Relaxed structures: Zn3CdTe4

In Zn3CdTe4, every Cd atom was replaced by Mg, Hg or Pb. Each began in the structure of Zn3CdTe4, and the atoms and the lattice relaxed within its symmetry.

MgZn3Te4 (P63mc), relaxed in PBEsol:
{"group": "P6_3mc", "cell": {"a": 8.693, "c": 7.151}, "sites": [["Mg", "2b", "1/3", "2/3", 0.5035], ["Te", "2b", "1/3", "2/3", 0.8923], ["Te", "6c", 0.1614, 0.3228, 0.3689], ["Zn", "6c", 0.1646, 0.3293, 0.0003]]}

MgZn3Te4 (P63mc), held on the lattice of Zn3CdTe4, relaxed in PBEsol:
{"group": "P6_3mc", "cell": {"a": 8.704, "c": 7.164}, "sites": [["Mg", "2b", "1/3", "2/3", 0.4964], ["Te", "2b", "1/3", "2/3", 0.1076], ["Te", "6c", 0.1614, 0.3228, 0.6311], ["Zn", "6c", 0.1646, 0.3292, 0.9997]]}
